Relaxed structures: C5H6N2O5

Biaxial strain was applied to C5H6N2O5 in the (001) plane. Positive strain is tensile. The atoms and the rest of the lattice relaxed, so that the only stress is the imposed one.

C5H6N2O5 (P-1), relaxed in r2SCAN+D3(BJ):
{"group": "P-1", "cell": {"a": 5.803, "b": 6.638, "c": 9.409, "alpha": 75.6, "beta": 73.11, "gamma": 70.74}, "sites": [["C", "2i", 0.0644, 0.1739, 0.7919], ["C", "2i", 0.2851, 0.1567, 0.2021], ["C", "2i", 0.326, 0.2887, 0.5495], ["C", "2i", 0.4583, 0.8607, 0.4015], ["C", "2i", 0.4923, 0.986, 0.2635], ["H", "2i", 0.0597, 0.6002, 0.3811], ["H", "2i", 0.0695, 0.7052, 0.7596], ["H", "2i", 0.2564, 0.9352, 0.9351], ["H", "2i", 0.2743, 0.8733, 0.4746], ["H", "2i", 0.2965, 0.4681, 0.9112], ["H", "2i", 0.4385, 0.5399, 0.7429], ["N", "2i", 0.0997, 0.2898, 0.6485], ["N", "2i", 0.2772, 0.0306, 0.83], ["O", "2i", 0.0631, 0.1743, 0.2918], ["O", "2i", 0.1444, 0.8033, 0.1235], ["O", "2i", 0.2766, 0.5342, 0.8096], ["O", "2i", 0.3307, 0.4114, 0.4253], ["O", "2i", 0.3329, 0.2662, 0.0785]]}

C5H6N2O5 (P-1), relaxed in r2SCAN+rVV10:
{"group": "P-1", "cell": {"a": 5.796, "b": 6.563, "c": 9.306, "alpha": 76.75, "beta": 73.32, "gamma": 70.8}, "sites": [["C", "2i", 0.0638, 0.1751, 0.7922], ["C", "2i", 0.2842, 0.1566, 0.2027], ["C", "2i", 0.3263, 0.2895, 0.5497], ["C", "2i", 0.4574, 0.8597, 0.4015], ["C", "2i", 0.4918, 0.9854, 0.2637], ["H", "2i", 0.0607, 0.5995, 0.3811], ["H", "2i", 0.071, 0.7047, 0.7594], ["H", "2i", 0.2561, 0.9353, 0.9349], ["H", "2i", 0.2727, 0.8722, 0.4747], ["H", "2i", 0.2956, 0.4705, 0.9142], ["H", "2i", 0.4402, 0.5399, 0.7453], ["N", "2i", 0.0993, 0.2903, 0.6485], ["N", "2i", 0.2769, 0.0312, 0.8299], ["O", "2i", 0.0616, 0.1759, 0.293], ["O", "2i", 0.1458, 0.8011, 0.1228], ["O", "2i", 0.2773, 0.5359, 0.8117], ["O", "2i", 0.3312, 0.412, 0.4255], ["O", "2i", 0.3322, 0.2652, 0.0789]]}

C5H6N2O5 (P-1), -2.4% biaxial strain in the (001) plane, relaxed in r2SCAN+D3(BJ):
{"group": "P-1", "cell": {"a": 5.658, "b": 6.466, "c": 9.596, "alpha": 76.01, "beta": 73.11, "gamma": 70.86}, "sites": [["C", "2i", 0.061, 0.177, 0.7925], ["C", "2i", 0.2731, 0.162, 0.2041], ["C", "2i", 0.3283, 0.2871, 0.5526], ["C", "2i", 0.4507, 0.8648, 0.3999], ["C", "2i", 0.4854, 0.9888, 0.2636], ["H", "2i", 0.0656, 0.5966, 0.3795], ["H", "2i", 0.089, 0.6959, 0.7597], ["H", "2i", 0.2599, 0.9362, 0.9329], ["H", "2i", 0.2628, 0.8806, 0.4728], ["H", "2i", 0.3046, 0.462, 0.9163], ["H", "2i", 0.4583, 0.5255, 0.752], ["N", "2i", 0.0968, 0.2921, 0.6513], ["N", "2i", 0.2792, 0.0314, 0.8296], ["O", "2i", 0.0459, 0.1821, 0.2927], ["O", "2i", 0.1527, 0.7986, 0.1236], ["O", "2i", 0.2905, 0.5242, 0.8153], ["O", "2i", 0.3216, 0.2719, 0.0825], ["O", "2i", 0.333, 0.408, 0.4299]]}

C5H6N2O5 (P-1), -2.4% biaxial strain in the (001) plane, relaxed in rVV10:
{"group": "P-1", "cell": {"a": 5.695, "b": 6.496, "c": 9.677, "alpha": 93.53, "beta": 106.88, "gamma": 108.9}, "sites": [["C", "2i", 0.1198, 0.2871, 0.4484], ["C", "2i", 0.1471, 0.1766, 0.2069], ["C", "2i", 0.1477, 0.8645, 0.5991], ["C", "2i", 0.2499, 0.9892, 0.7361], ["C", "2i", 0.4797, 0.8375, 0.2045], ["H", "2i", 0.1525, 0.696, 0.2405], ["H", "2i", 0.1916, 0.065, 0.9345], ["H", "2i", 0.2056, 0.4729, 0.7495], ["H", "2i", 0.2205, 0.5386, 0.9163], ["H", "2i", 0.2621, 0.8796, 0.5255], ["H", "2i", 0.4459, 0.4038, 0.3795], ["N", "2i", 0.1079, 0.9693, 0.8301], ["N", "2i", 0.2526, 0.2922, 0.3489], ["O", "2i", 0.1033, 0.4792, 0.8146], ["O", "2i", 0.2384, 0.4091, 0.5722], ["O", "2i", 0.2775, 0.201, 0.1224], ["O", "2i", 0.3393, 0.8196, 0.2935], ["O", "2i", 0.4074, 0.7242, 0.0828]]}

C5H6N2O5 (P-1), -2.4% biaxial strain in the (001) plane, relaxed in r2SCAN+rVV10:
{"group": "P-1", "cell": {"a": 5.636, "b": 6.384, "c": 9.496, "alpha": 77.26, "beta": 73.38, "gamma": 71.07}, "sites": [["C", "2i", 0.0606, 0.1793, 0.7928], ["C", "2i", 0.2711, 0.1608, 0.2052], ["C", "2i", 0.3292, 0.2883, 0.5526], ["C", "2i", 0.4489, 0.8634, 0.4001], ["C", "2i", 0.484, 0.9874, 0.2641], ["H", "2i", 0.0667, 0.5955, 0.3794], ["H", "2i", 0.0917, 0.6962, 0.7591], ["H", "2i", 0.26, 0.8794, 0.4734], ["H", "2i", 0.2602, 0.9374, 0.9325], ["H", "2i", 0.3008, 0.465, 0.921], ["H", "2i", 0.4612, 0.5239, 0.7572], ["N", "2i", 0.0966, 0.2934, 0.6515], ["N", "2i", 0.2796, 0.0332, 0.8294], ["O", "2i", 0.0428, 0.1834, 0.2945], ["O", "2i", 0.1541, 0.7954, 0.1226], ["O", "2i", 0.2908, 0.527, 0.819], ["O", "2i", 0.3198, 0.2692, 0.0832], ["O", "2i", 0.3343, 0.4086, 0.4298]]}

C5H6N2O5 (P-1), -1.2% biaxial strain in the (001) plane, relaxed in r2SCAN+D3(BJ):
{"group": "P-1", "cell": {"a": 5.727, "b": 6.544, "c": 9.513, "alpha": 75.75, "beta": 73.12, "gamma": 70.86}, "sites": [["C", "2i", 0.0624, 0.175, 0.7922], ["C", "2i", 0.2795, 0.16, 0.2029], ["C", "2i", 0.3269, 0.2876, 0.5512], ["C", "2i", 0.4548, 0.8631, 0.4006], ["C", "2i", 0.4892, 0.9879, 0.2634], ["H", "2i", 0.0629, 0.5988, 0.3803], ["H", "2i", 0.0788, 0.6998, 0.7599], ["H", "2i", 0.2579, 0.9353, 0.9341], ["H", "2i", 0.2689, 0.8773, 0.4735], ["H", "2i", 0.3024, 0.4649, 0.9129], ["H", "2i", 0.4477, 0.5336, 0.746], ["N", "2i", 0.098, 0.2904, 0.6499], ["N", "2i", 0.278, 0.0306, 0.8299], ["O", "2i", 0.0549, 0.1786, 0.292], ["O", "2i", 0.1488, 0.8014, 0.1236], ["O", "2i", 0.2838, 0.5284, 0.8118], ["O", "2i", 0.3279, 0.27, 0.0805], ["O", "2i", 0.3315, 0.4097, 0.4278]]}

C5H6N2O5 (P-1), -1.2% biaxial strain in the (001) plane, relaxed in rVV10:
{"group": "P-1", "cell": {"a": 5.765, "b": 6.575, "c": 9.579, "alpha": 75.5, "beta": 72.81, "gamma": 71.11}, "sites": [["C", "2i", 0.0616, 0.1756, 0.7927], ["C", "2i", 0.2812, 0.1594, 0.2036], ["C", "2i", 0.3274, 0.2881, 0.5501], ["C", "2i", 0.4551, 0.862, 0.4017], ["C", "2i", 0.4896, 0.9874, 0.2639], ["H", "2i", 0.0635, 0.598, 0.3804], ["H", "2i", 0.078, 0.7008, 0.7597], ["H", "2i", 0.2554, 0.9349, 0.9353], ["H", "2i", 0.269, 0.8755, 0.4754], ["H", "2i", 0.2994, 0.4651, 0.9148], ["H", "2i", 0.4459, 0.5345, 0.746], ["N", "2i", 0.0978, 0.2912, 0.6496], ["N", "2i", 0.2768, 0.0309, 0.8302], ["O", "2i", 0.0543, 0.1765, 0.293], ["O", "2i", 0.1509, 0.8005, 0.1223], ["O", "2i", 0.2813, 0.5266, 0.8126], ["O", "2i", 0.3306, 0.272, 0.081], ["O", "2i", 0.3327, 0.4109, 0.4255]]}

C5H6N2O5 (P-1), -1.2% biaxial strain in the (001) plane, relaxed in r2SCAN+rVV10:
{"group": "P-1", "cell": {"a": 5.705, "b": 6.462, "c": 9.417, "alpha": 76.93, "beta": 73.36, "gamma": 71.07}, "sites": [["C", "2i", 0.062, 0.1773, 0.7927], ["C", "2i", 0.2777, 0.159, 0.2039], ["C", "2i", 0.3277, 0.2887, 0.5513], ["C", "2i", 0.4531, 0.8617, 0.4008], ["C", "2i", 0.4879, 0.9865, 0.2638], ["H", "2i", 0.0639, 0.5977, 0.3802], ["H", "2i", 0.0814, 0.7, 0.7597], ["H", "2i", 0.258, 0.9363, 0.9339], ["H", "2i", 0.2661, 0.8761, 0.4741], ["H", "2i", 0.3, 0.4678, 0.917], ["H", "2i", 0.4501, 0.533, 0.75], ["N", "2i", 0.0978, 0.2917, 0.6501], ["N", "2i", 0.2781, 0.0323, 0.8298], ["O", "2i", 0.052, 0.1796, 0.2934], ["O", "2i", 0.1502, 0.7981, 0.1225], ["O", "2i", 0.2843, 0.5308, 0.815], ["O", "2i", 0.3264, 0.2679, 0.0811], ["O", "2i", 0.3326, 0.4103, 0.4277]]}

C5H6N2O5 (P-1), +1.2% biaxial strain in the (001) plane, relaxed in r2SCAN+D3(BJ):
{"group": "P-1", "cell": {"a": 5.867, "b": 6.706, "c": 9.337, "alpha": 75.38, "beta": 73.21, "gamma": 70.84}, "sites": [["C", "2i", 0.0663, 0.1723, 0.7915], ["C", "2i", 0.2903, 0.1536, 0.2007], ["C", "2i", 0.3252, 0.2898, 0.5482], ["C", "2i", 0.4617, 0.8586, 0.402], ["C", "2i", 0.4953, 0.9847, 0.2632], ["H", "2i", 0.0566, 0.602, 0.382], ["H", "2i", 0.0604, 0.7099, 0.7593], ["H", "2i", 0.2551, 0.9348, 0.936], ["H", "2i", 0.2797, 0.8696, 0.475], ["H", "2i", 0.2923, 0.4696, 0.9087], ["H", "2i", 0.431, 0.5453, 0.7397], ["N", "2i", 0.1014, 0.2889, 0.6471], ["N", "2i", 0.2765, 0.0302, 0.8301], ["O", "2i", 0.0714, 0.171, 0.2916], ["O", "2i", 0.1401, 0.8059, 0.124], ["O", "2i", 0.2707, 0.5401, 0.8072], ["O", "2i", 0.3301, 0.4133, 0.4235], ["O", "2i", 0.3371, 0.2617, 0.0757]]}

C5H6N2O5 (P-1), +1.2% biaxial strain in the (001) plane, relaxed in rVV10:
{"group": "P-1", "cell": {"a": 5.906, "b": 6.737, "c": 9.354, "alpha": 75.54, "beta": 73.12, "gamma": 71.09}, "sites": [["C", "2i", 0.0654, 0.1737, 0.792], ["C", "2i", 0.2921, 0.1523, 0.201], ["C", "2i", 0.3256, 0.2906, 0.5474], ["C", "2i", 0.4623, 0.8573, 0.4028], ["C", "2i", 0.4959, 0.9837, 0.2634], ["H", "2i", 0.0572, 0.6007, 0.3821], ["H", "2i", 0.0594, 0.7111, 0.7593], ["H", "2i", 0.2525, 0.9349, 0.9371], ["H", "2i", 0.2801, 0.8677, 0.4762], ["H", "2i", 0.2898, 0.4698, 0.9113], ["H", "2i", 0.4305, 0.5462, 0.7406], ["N", "2i", 0.101, 0.2902, 0.6468], ["N", "2i", 0.2753, 0.0312, 0.8306], ["O", "2i", 0.0712, 0.1693, 0.2927], ["O", "2i", 0.1422, 0.8038, 0.1226], ["O", "2i", 0.2691, 0.5398, 0.8085], ["O", "2i", 0.3311, 0.4145, 0.4214], ["O", "2i", 0.3394, 0.2616, 0.0753]]}

C5H6N2O5 (P-1), +1.2% biaxial strain in the (001) plane, relaxed in r2SCAN+rVV10:
{"group": "P-1", "cell": {"a": 5.845, "b": 6.622, "c": 9.237, "alpha": 76.54, "beta": 73.43, "gamma": 71.05}, "sites": [["C", "2i", 0.0658, 0.1745, 0.792], ["C", "2i", 0.2889, 0.1534, 0.2017], ["C", "2i", 0.3259, 0.2908, 0.5484], ["C", "2i", 0.4601, 0.8573, 0.4022], ["C", "2i", 0.4943, 0.9835, 0.2635], ["H", "2i", 0.0576, 0.6007, 0.3818], ["H", "2i", 0.0627, 0.7097, 0.7593], ["H", "2i", 0.2549, 0.9353, 0.9357], ["H", "2i", 0.2771, 0.8684, 0.4754], ["H", "2i", 0.2912, 0.4732, 0.9126], ["H", "2i", 0.4329, 0.5454, 0.7428], ["N", "2i", 0.1011, 0.2901, 0.6474], ["N", "2i", 0.2765, 0.0316, 0.8301], ["O", "2i", 0.0686, 0.1718, 0.2928], ["O", "2i", 0.1416, 0.8025, 0.1226], ["O", "2i", 0.2714, 0.5417, 0.8101], ["O", "2i", 0.3309, 0.4138, 0.4234], ["O", "2i", 0.3364, 0.2615, 0.0768]]}

C5H6N2O5 (P-1), +2.4% biaxial strain in the (001) plane, relaxed in r2SCAN+D3(BJ):
{"group": "P-1", "cell": {"a": 5.937, "b": 6.787, "c": 9.242, "alpha": 75.28, "beta": 73.29, "gamma": 70.84}, "sites": [["C", "2i", 0.0686, 0.1711, 0.7911], ["C", "2i", 0.2952, 0.1507, 0.1998], ["C", "2i", 0.3247, 0.2911, 0.547], ["C", "2i", 0.4648, 0.8563, 0.4026], ["C", "2i", 0.498, 0.9831, 0.2631], ["H", "2i", 0.0517, 0.7152, 0.7588], ["H", "2i", 0.0531, 0.6033, 0.3827], ["H", "2i", 0.2541, 0.9343, 0.9366], ["H", "2i", 0.2848, 0.8657, 0.4755], ["H", "2i", 0.2869, 0.4727, 0.9072], ["H", "2i", 0.4241, 0.5504, 0.7377], ["N", "2i", 0.1034, 0.2886, 0.646], ["N", "2i", 0.2762, 0.0298, 0.8301], ["O", "2i", 0.079, 0.1673, 0.2917], ["O", "2i", 0.1356, 0.8082, 0.1241], ["O", "2i", 0.2649, 0.5466, 0.8054], ["O", "2i", 0.3298, 0.4152, 0.4216], ["O", "2i", 0.341, 0.258, 0.0736]]}

C5H6N2O5 (P-1), +2.4% biaxial strain in the (001) plane, relaxed in rVV10:
{"group": "P-1", "cell": {"a": 5.976, "b": 6.819, "c": 9.252, "alpha": 75.49, "beta": 73.26, "gamma": 71.08}, "sites": [["C", "2i", 0.0675, 0.1722, 0.7915], ["C", "2i", 0.2971, 0.1494, 0.1998], ["C", "2i", 0.325, 0.2921, 0.5462], ["C", "2i", 0.4655, 0.855, 0.4031], ["C", "2i", 0.4988, 0.9823, 0.2631], ["H", "2i", 0.0506, 0.7161, 0.7591], ["H", "2i", 0.0539, 0.6019, 0.3829], ["H", "2i", 0.2514, 0.9343, 0.9377], ["H", "2i", 0.2851, 0.472, 0.9097], ["H", "2i", 0.2854, 0.8638, 0.4763], ["H", "2i", 0.424, 0.551, 0.7386], ["N", "2i", 0.1029, 0.2899, 0.6456], ["N", "2i", 0.2748, 0.0307, 0.8306], ["O", "2i", 0.0792, 0.1662, 0.2926], ["O", "2i", 0.1378, 0.8064, 0.1231], ["O", "2i", 0.2638, 0.5465, 0.8069], ["O", "2i", 0.3308, 0.4167, 0.4197], ["O", "2i", 0.3432, 0.2574, 0.0727]]}

C5H6N2O5 (P-1), +2.4% biaxial strain in the (001) plane, relaxed in r2SCAN+rVV10:
{"group": "P-1", "cell": {"a": 5.914, "b": 6.702, "c": 9.149, "alpha": 76.36, "beta": 73.48, "gamma": 71.03}, "sites": [["C", "2i", 0.0679, 0.1728, 0.7915], ["C", "2i", 0.294, 0.1507, 0.2007], ["C", "2i", 0.3254, 0.292, 0.5471], ["C", "2i", 0.4633, 0.8552, 0.4027], ["C", "2i", 0.4971, 0.9824, 0.2634], ["H", "2i", 0.0539, 0.7146, 0.7589], ["H", "2i", 0.0541, 0.6022, 0.3826], ["H", "2i", 0.2537, 0.9344, 0.9364], ["H", "2i", 0.2822, 0.8647, 0.4758], ["H", "2i", 0.2863, 0.4754, 0.9108], ["H", "2i", 0.4257, 0.5504, 0.7403], ["N", "2i", 0.1031, 0.2895, 0.6461], ["N", "2i", 0.2761, 0.0308, 0.83], ["O", "2i", 0.0765, 0.1685, 0.2928], ["O", "2i", 0.1372, 0.8054, 0.123], ["O", "2i", 0.2656, 0.5478, 0.8082], ["O", "2i", 0.3306, 0.4158, 0.4216], ["O", "2i", 0.3404, 0.258, 0.0744]]}

C5H6N2O5 (P-1), +2.4% biaxial strain in the (001) plane, other dimensions held, relaxed in r2SCAN+D3(BJ):
{"group": "P-1", "cell": {"a": 5.937, "b": 6.797, "c": 9.444, "alpha": 75.2, "beta": 72.74, "gamma": 70.82}, "sites": [["C", "2i", 0.0667, 0.1719, 0.7922], ["C", "2i", 0.2965, 0.1495, 0.2001], ["C", "2i", 0.3246, 0.2887, 0.5501], ["C", "2i", 0.4649, 0.8585, 0.4007], ["C", "2i", 0.4986, 0.9828, 0.2628], ["H", "2i", 0.0501, 0.7163, 0.7591], ["H", "2i", 0.053, 0.6048, 0.3798], ["H", "2i", 0.2531, 0.9379, 0.935], ["H", "2i", 0.2844, 0.8691, 0.4735], ["H", "2i", 0.2921, 0.4738, 0.9048], ["H", "2i", 0.4253, 0.5501, 0.7369], ["N", "2i", 0.1023, 0.2879, 0.6491], ["N", "2i", 0.2748, 0.032, 0.8301], ["O", "2i", 0.0785, 0.1675, 0.2908], ["O", "2i", 0.1378, 0.8078, 0.1235], ["O", "2i", 0.2671, 0.5452, 0.8055], ["O", "2i", 0.3301, 0.4106, 0.4266], ["O", "2i", 0.3434, 0.255, 0.0756]]}

C5H6N2O5 (P-1), +2.4% biaxial strain in the (001) plane, other dimensions held, relaxed in rVV10:
{"group": "P-1", "cell": {"a": 5.976, "b": 6.828, "c": 9.492, "alpha": 75.14, "beta": 72.59, "gamma": 71.07}, "sites": [["C", "2i", 0.0655, 0.1732, 0.7926], ["C", "2i", 0.2983, 0.148, 0.1999], ["C", "2i", 0.3247, 0.2896, 0.5492], ["C", "2i", 0.4657, 0.8573, 0.4014], ["C", "2i", 0.4994, 0.9819, 0.2629], ["H", "2i", 0.0492, 0.7173, 0.7595], ["H", "2i", 0.054, 0.6032, 0.3801], ["H", "2i", 0.2503, 0.9383, 0.9363], ["H", "2i", 0.2852, 0.8675, 0.4747], ["H", "2i", 0.2905, 0.4719, 0.9069], ["H", "2i", 0.4252, 0.55, 0.7376], ["N", "2i", 0.1016, 0.2894, 0.6488], ["N", "2i", 0.2734, 0.033, 0.8306], ["O", "2i", 0.0786, 0.166, 0.2914], ["O", "2i", 0.1401, 0.8063, 0.1224], ["O", "2i", 0.266, 0.5441, 0.8068], ["O", "2i", 0.3311, 0.412, 0.4245], ["O", "2i", 0.3456, 0.254, 0.0745]]}

C5H6N2O5 (P-1), +2.4% biaxial strain in the (001) plane, other dimensions held, relaxed in r2SCAN+rVV10:
{"group": "P-1", "cell": {"a": 5.914, "b": 6.711, "c": 9.343, "alpha": 76.44, "beta": 73.03, "gamma": 71.03}, "sites": [["C", "2i", 0.0659, 0.1732, 0.7924], ["C", "2i", 0.2953, 0.1496, 0.2009], ["C", "2i", 0.325, 0.2892, 0.5504], ["C", "2i", 0.4636, 0.8578, 0.4007], ["C", "2i", 0.4978, 0.9824, 0.2631], ["H", "2i", 0.0524, 0.7156, 0.7592], ["H", "2i", 0.0542, 0.6042, 0.3798], ["H", "2i", 0.2528, 0.9381, 0.9346], ["H", "2i", 0.2822, 0.8684, 0.4736], ["H", "2i", 0.2925, 0.4766, 0.9079], ["H", "2i", 0.4273, 0.5502, 0.7392], ["N", "2i", 0.1017, 0.2884, 0.6492], ["N", "2i", 0.2746, 0.0326, 0.8298], ["O", "2i", 0.0762, 0.169, 0.2917], ["O", "2i", 0.1395, 0.8055, 0.1227], ["O", "2i", 0.2685, 0.5461, 0.8078], ["O", "2i", 0.3307, 0.4108, 0.4269], ["O", "2i", 0.3427, 0.2547, 0.0765]]}
